Relaxed structures: Cd2Hg2SeS3

In Cd2Hg2SeS3, every Hg atom was replaced by Mg, Zn or Pb. Each began in the structure of Cd2Hg2SeS3, and the atoms and the lattice relaxed within its symmetry.

Cd2Hg2SeS3 (C2), relaxed in HSE06 (our DFT code):
{"group": "C2", "cell": {"a": 13.35, "b": 5.966, "c": 5.963, "beta": 116.52}, "sites": [["Cd", "4c", 0.1286, 0.3677, 0.3865], ["Hg", "4c", 0.1273, 0.8821, 0.8712], ["S", "2b", 0, 0.1277, 0.5], ["S", "4c", 0.25, 0.6255, 0.7482], ["Se", "2a", 0, 0.6218, 0]]}

Cd2Hg2SeS3 (C2), relaxed in HISS (our DFT code):
{"group": "C2", "cell": {"a": 13.264, "b": 5.927, "c": 5.924, "beta": 116.52}, "sites": [["Cd", "4c", 0.1285, 0.3677, 0.3864], ["Hg", "4c", 0.1274, 0.8821, 0.8711], ["S", "2b", 0, 0.1272, 0.5], ["S", "4c", 0.25, 0.6254, 0.7487], ["Se", "2a", 0, 0.6223, 0]]}

Cd2Hg2SeS3 (C2), relaxed in LDA (CP2K):
{"group": "C2", "cell": {"a": 13.146, "b": 5.873, "c": 5.869, "beta": 116.48}, "sites": [["Cd", "4c", 0.1278, 0.382, 0.3716], ["Hg", "4c", 0.128, 0.8679, 0.886], ["S", "2a", 0, 0.6226, 0], ["S", "4c", 0.25, 0.6256, 0.7482], ["Se", "2b", 0, 0.1265, 0.5]]}

Cd2Mg2SeS3 (C2), relaxed in HSE06 (our DFT code):
{"group": "C2", "cell": {"a": 13.043, "b": 5.836, "c": 5.836, "beta": 116.4}, "sites": [["Cd", "4c", 0.1272, 0.3827, 0.3711], ["Mg", "4c", 0.129, 0.8673, 0.888], ["S", "2a", 0, 0.6395, 0], ["S", "4c", 0.25, 0.1252, 0.2366], ["Se", "2b", 0, 0.1103, 0.5]]}

Cd2Mg2SeS3 (C2), relaxed in PBEsol (our DFT code):
{"group": "C2", "cell": {"a": 12.982, "b": 5.796, "c": 5.793, "beta": 116.4}, "sites": [["Cd", "4c", 0.1273, 0.3827, 0.3711], ["Mg", "4c", 0.1291, 0.867, 0.8884], ["S", "2a", 0, 0.6369, 0], ["S", "4c", 0.25, 0.1255, 0.2395], ["Se", "2b", 0, 0.1124, 0.5]]}

Cd2Mg2SeS3 (C2), relaxed in r2SCAN (our DFT code):
{"group": "C2", "cell": {"a": 13.027, "b": 5.831, "c": 5.831, "beta": 116.4}, "sites": [["Cd", "4c", 0.1273, 0.3827, 0.371], ["Mg", "4c", 0.1288, 0.8674, 0.8876], ["S", "2a", 0, 0.6397, 0], ["S", "4c", 0.25, 0.125, 0.2363], ["Se", "2b", 0, 0.1101, 0.5]]}

Cd2Mg2SeS3 (C2), relaxed in HISS (our DFT code):
{"group": "C2", "cell": {"a": 12.992, "b": 5.811, "c": 5.811, "beta": 116.41}, "sites": [["Cd", "4c", 0.1273, 0.3826, 0.3711], ["Mg", "4c", 0.1289, 0.8673, 0.888], ["S", "2a", 0, 0.6385, 0], ["S", "4c", 0.25, 0.1253, 0.2376], ["Se", "2b", 0, 0.1112, 0.5]]}

Cd2Zn2SeS3 (C2), relaxed in HSE06 (our DFT code):
{"group": "C2", "cell": {"a": 12.662, "b": 5.739, "c": 5.744, "beta": 116.57}, "sites": [["Cd", "4c", 0.1274, 0.6333, 0.8712], ["S", "2b", 0, 0.9021, 0.5], ["S", "4c", 0.25, 0.3742, 0.7226], ["Se", "2a", 0, 0.3467, 0], ["Zn", "4c", 0.1288, 0.1181, 0.3874]]}

Cd2Zn2SeS3 (C2), relaxed in HISS (our DFT code):
{"group": "C2", "cell": {"a": 12.58, "b": 5.705, "c": 5.71, "beta": 116.58}, "sites": [["Cd", "4c", 0.1275, 0.6333, 0.8711], ["S", "2b", 0, 0.9023, 0.5], ["S", "4c", 0.25, 0.3741, 0.7223], ["Se", "2a", 0, 0.3466, 0], ["Zn", "4c", 0.1287, 0.1181, 0.3873]]}

Cd2Pb2SeS3 (C2), relaxed in PBEsol (our DFT code):
{"group": "C2", "cell": {"a": 13.274, "b": 4.047, "c": 7.03, "beta": 100.45}, "sites": [["Cd", "4c", 0.1249, 0.7515, 0.8852], ["Pb", "4c", 0.1333, 0.2507, 0.3657], ["S", "2a", 0, 0.2406, 0], ["S", "4c", 0.2396, 0.252, 0.7804], ["Se", "2b", 0, 0.7509, 0.5]]}

Cd2Pb2SeS3 (C2), relaxed in r2SCAN (our DFT code):
{"group": "C2", "cell": {"a": 13.42, "b": 4.09, "c": 7.129, "beta": 100.68}, "sites": [["Cd", "4c", 0.1264, 0.7521, 0.885], ["Pb", "4c", 0.1318, 0.2502, 0.3642], ["S", "2a", 0, 0.2438, 0], ["S", "4c", 0.2404, 0.2512, 0.7802], ["Se", "2b", 0, 0.7493, 0.5]]}

Cd2Pb2SeS3 (C2), relaxed in HISS (our DFT code):
{"group": "C2", "cell": {"a": 13.378, "b": 4.075, "c": 7.114, "beta": 100.76}, "sites": [["Cd", "4c", 0.1282, 0.7518, 0.8855], ["Pb", "4c", 0.1303, 0.2502, 0.3628], ["S", "2a", 0, 0.2453, 0], ["S", "4c", 0.2409, 0.2509, 0.78], ["Se", "2b", 0, 0.7488, 0.5]]}

Cd2Pb2SeS3 (C2), relaxed in LDA (CP2K):
{"group": "C2", "cell": {"a": 13.177, "b": 4.015, "c": 6.93, "beta": 100.18}, "sites": [["Cd", "4c", 0.1239, 0.7507, 0.8836], ["Pb", "4c", 0.1327, 0.2496, 0.3668], ["S", "2a", 0, 0.2462, 0], ["S", "4c", 0.2408, 0.2514, 0.7768], ["Se", "2b", 0, 0.7504, 0.5]]}

Cd2Pb2SeS3 (C2), held on the lattice of Cd2Hg2SeS3, relaxed in HSE06 (our DFT code):
{"group": "C2", "cell": {"a": 13.35, "b": 5.966, "c": 5.963, "beta": 116.52}, "sites": [["Cd", "4c", 0.1326, 0.3853, 0.3562], ["Pb", "4c", 0.1256, 0.8731, 0.7977], ["S", "2b", 0, 0.2291, 0.5], ["S", "4c", 0.2171, 0.0548, 0.252], ["Se", "2a", 0, 0.6444, 0]]}

Cd2Pb2SeS3 (C2), held on the lattice of Cd2Hg2SeS3, relaxed in PBEsol (our DFT code):
{"group": "C2", "cell": {"a": 13.229, "b": 5.91, "c": 5.908, "beta": 116.49}, "sites": [["Cd", "4c", 0.1317, 0.3865, 0.346], ["Pb", "4c", 0.1281, 0.8725, 0.7878], ["S", "2b", 0, 0.2357, 0.5], ["S", "4c", 0.2153, 0.0455, 0.2546], ["Se", "2a", 0, 0.6554, 0]]}

Cd2Pb2SeS3 (C2), held on the lattice of Cd2Hg2SeS3, relaxed in r2SCAN (our DFT code):
{"group": "C2", "cell": {"a": 13.347, "b": 5.963, "c": 5.96, "beta": 116.48}, "sites": [["Cd", "4c", 0.133, 0.3849, 0.3521], ["Pb", "4c", 0.1254, 0.8731, 0.7927], ["S", "2b", 0, 0.235, 0.5], ["S", "4c", 0.2169, 0.0512, 0.2513], ["Se", "2a", 0, 0.6465, 0]]}

Cd2Pb2SeS3 (C2), held on the lattice of Cd2Hg2SeS3, relaxed in HISS (our DFT code):
{"group": "C2", "cell": {"a": 13.264, "b": 5.927, "c": 5.925, "beta": 116.53}, "sites": [["Cd", "4c", 0.1343, 0.3853, 0.3575], ["Pb", "4c", 0.123, 0.8723, 0.7932], ["S", "2b", 0, 0.2352, 0.5], ["S", "4c", 0.2159, 0.0534, 0.2469], ["Se", "2a", 0, 0.6429, 0]]}
